Relaxed structures: RuAl3

In RuAl3, one Al atom in 24 (9-fold site) was replaced by B, Si or In. All runs used one cell of 32 atoms, in which the atoms and the lattice relaxed.

RuAl3 (P42/mnm), relaxed in r2SCAN (VASP):
{"group": "P4_2/mnm", "cell": {"a": 6.49, "c": 6.552}, "sites": [["Al", "4c", 0, 0.5, 0], ["Al", "8j", 0.1554, 0.8446, 0.2345], ["Ru", "4f", 0.158, 0.158, 0]]}

B substituting for Al (9-fold site) in RuAl3 (P42/mnm), 1 in 24, relaxed in r2SCAN (VASP):
32
Lattice="-6.4912 6.4912 0 -6.4969 -6.4969 0.0291 6.4791 -0.0121 6.3751" pbc="T T T"
Ru -5.474 1.017 0.032
Ru -7.518 -1.027 0.09
Ru -5.327 -5.327 0.49
Al -5.481 -0.999 1.564
Al -1.112 0.925 1.551
Al -7.49 1.011 1.564
Al -5.566 5.379 1.551
Al -2.293 -2.293 1.669
Al -4.259 2.232 1.735
Al -8.751 -2.26 1.774
B -4.162 -4.162 1.994
Al -6.351 -3.525 2.726
Al -10.016 0.14 2.726
Ru -2.26 -4.259 3.237
Ru -4.259 -2.26 3.237
Al -3.284 -0.011 3.188
Al -6.502 3.207 3.188
Ru -2.242 2.199 3.252
Ru -4.292 4.25 3.252
Al -2.196 4.295 4.634
Al 2.215 2.215 4.702
Al -2.251 -2.251 4.76
Al -1.001 -5.494 4.947
Al -5.494 -1.001 4.947
Al 0.981 -0.997 4.907
Al -0.997 0.981 4.907
Al -4.227 2.264 4.879
Al 3.22 -0.034 6.244
Al -0.034 3.22 6.244
Al 0.004 -3.236 6.255
Al -3.236 0.004 6.255
Ru -0.996 5.495 6.372

B substituting for Al (9-fold site) in RuAl3 (P42/mnm), 1 in 24, relaxed in PBEsol (VASP):
32
Lattice="-6.4935 6.4935 0 -6.4883 -6.4883 0.0373 6.4719 -0.0216 6.3469" pbc="T T T"
Ru -5.478 1.015 0.016
Ru -7.503 -1.009 0.072
Ru -5.328 -5.328 0.474
Al -1.109 0.935 1.536
Al -5.558 5.384 1.536
Al -2.305 -2.305 1.623
Al -5.485 -0.993 1.561
Al -7.487 1.009 1.561
Al -8.741 -2.248 1.744
Al -4.263 2.23 1.708
B -4.168 -4.168 1.964
Al -3.529 -6.356 2.83
Al -6.356 -3.529 2.83
Ru -2.27 -4.253 3.207
Ru -4.253 -2.27 3.207
Al -3.282 -0.013 3.178
Ru -2.254 2.208 3.224
Al -6.507 3.212 3.178
Ru -4.285 4.239 3.224
Al -2.189 4.305 4.598
Al -2.248 -2.248 4.728
Al 2.222 2.222 4.695
Al -0.992 -5.485 4.915
Al -5.485 -0.992 4.915
Al 0.974 -1.013 4.867
Al -1.013 0.974 4.867
Al -4.229 2.264 4.861
Al 3.215 -0.042 6.233
Al -0.042 3.215 6.233
Al 0.008 -3.235 6.302
Al -3.235 0.008 6.302
Ru -1 5.494 6.339

Si substituting for Al (9-fold site) in RuAl3 (P42/mnm), 1 in 24, spin-polarized, relaxed in r2SCAN (VASP):
32
Lattice="-6.5133 6.5133 0 -6.463 -6.463 0.0345 6.4707 -0.0426 6.4926" pbc="T T T"
Ru -7.507 -0.994 0.032
Ru -0.999 -0.999 0.007
Ru -5.387 -5.387 0.159
Al -1.041 1.01 1.534
Al -5.503 5.472 1.534
Al -5.494 -0.958 1.571
Al -7.471 1.019 1.571
Al -2.24 -2.24 1.699
Al -4.278 2.235 1.744
Si -4.217 -4.217 1.812
Al -8.724 -2.211 1.764
Ru -2.247 -4.265 3.246
Ru -4.265 -2.247 3.246
Al -3.253 -0.007 3.232
Al 3.2 -0.021 3.225
Al -0.021 3.2 3.225
Al -6.52 3.26 3.232
Ru -2.248 2.217 3.262
Ru -4.296 4.266 3.262
Al -2.232 -2.232 4.779
Al -4.287 2.226 4.796
Al 2.219 2.219 4.791
Al -2.265 4.249 4.783
Al -0.969 -5.489 4.986
Al -5.489 -0.969 4.986
Al 0.994 -1.033 4.984
Al -1.033 0.994 4.984
Al -0.038 -3.256 6.489
Al -3.256 -0.038 6.489
Al 3.236 -0.013 6.491
Ru 1.003 1.003 6.488
Al -0.013 3.236 6.491

Si substituting for Al (9-fold site) in RuAl3 (P42/mnm), 1 in 24, spin-polarized, relaxed in PBEsol (VASP):
32
Lattice="-6.5039 6.5039 0 -6.4578 -6.4578 0.0376 6.4618 -0.042 6.4759" pbc="T T T"
Ru -7.493 -0.989 0.034
Ru -5.394 -5.394 0.155
Al -1.042 1.004 1.539
Al -5.5 5.462 1.539
Al -5.485 -0.955 1.574
Al -7.459 1.019 1.574
Al -8.721 -2.217 1.746
Al -2.235 -2.235 1.685
Al -4.277 2.227 1.73
Si -4.221 -4.221 1.803
Ru -2.254 -4.254 3.234
Ru -4.254 -2.254 3.234
Al -3.249 -0.01 3.237
Al 3.198 -0.023 3.219
Al -0.023 3.198 3.219
Al -6.514 3.255 3.237
Ru -2.254 2.219 3.253
Ru -4.285 4.25 3.253
Al -2.233 -2.233 4.778
Al -4.283 2.22 4.792
Al 2.218 2.218 4.786
Al -2.261 4.243 4.773
Al -0.97 -5.478 4.965
Al -5.478 -0.97 4.965
Al 0.988 -1.035 4.962
Al -1.035 0.988 4.962
Al -0.022 -3.247 6.502
Al -3.247 -0.022 6.502
Al 3.228 -0.019 6.467
Ru 0.993 0.993 6.468
Al -0.019 3.228 6.467
Ru -1.031 5.473 6.475

In substituting for Al (9-fold site) in RuAl3 (P42/mnm), 1 in 24, relaxed in r2SCAN (VASP):
32
Lattice="-6.4831 6.4831 0 -6.5098 -6.5098 -0.0655 6.5293 0.0462 6.6628" pbc="T T T"
Al -3.263 -0.028 0.002
Ru -5.466 1.017 -0.004
Al -6.511 3.22 0.002
Al -5.495 -1.03 1.535
Al -7.513 0.988 1.535
Al -1.017 1.01 1.519
Al -5.473 5.467 1.519
In -4.242 -4.242 1.635
Al -8.704 -2.221 1.729
Al -4.224 2.259 1.732
Al -2.186 -2.186 1.808
Ru -2.172 -4.245 3.331
Ru -4.245 -2.172 3.331
Al -3.232 0.031 3.295
Ru -2.184 2.239 3.304
Al -6.452 3.251 3.295
Ru -4.244 4.3 3.304
Al 3.304 0.025 3.428
Al 0.025 3.304 3.428
Al -4.246 2.237 4.801
Al -2.2 -2.2 4.851
Al 2.291 2.291 4.934
Al -2.232 4.251 4.897
Al -1.007 -5.485 5.034
Al -5.485 -1.007 5.034
Al 1.043 -0.975 5.081
Al -0.975 1.043 5.081
Al -0.031 -3.237 6.541
Al -3.237 -0.031 6.541
Ru -5.487 0.996 6.505
Ru -0.99 -0.99 6.616
Ru -1.012 5.471 6.643

In substituting for Al (9-fold site) in RuAl3 (P42/mnm), 1 in 24, relaxed in PBEsol (VASP):
32
Lattice="-6.4781 6.4781 0 -6.5041 -6.5041 -0.0613 6.5219 0.0438 6.6365" pbc="T T T"
Al -3.26 -0.028 0
Ru -5.469 1.009 -0.002
Al -6.506 3.218 0
Al -5.487 -1.027 1.54
Al -7.505 0.991 1.54
Al -1.017 1.009 1.524
Al -5.47 5.461 1.524
In -4.233 -4.233 1.62
Al -8.699 -2.221 1.718
Al -4.223 2.255 1.719
Al -2.183 -2.183 1.797
Ru -2.181 -4.235 3.319
Ru -4.235 -2.181 3.319
Al -3.234 0.03 3.288
Ru -2.191 2.242 3.292
Al -6.448 3.244 3.288
Ru -4.236 4.287 3.292
Al 3.292 0.025 3.384
Al 0.025 3.292 3.384
Al -2.198 -2.198 4.843
Al -4.244 2.234 4.796
Al 2.285 2.285 4.921
Al -2.227 4.252 4.882
Al -1.01 -5.482 5.011
Al -5.482 -1.01 5.011
Al 1.041 -0.979 5.056
Al -0.979 1.041 5.056
Al -0.03 -3.236 6.537
Al -3.236 -0.03 6.537
Ru -5.489 0.989 6.488
Ru -0.985 -0.985 6.596
Ru -1.004 5.474 6.619
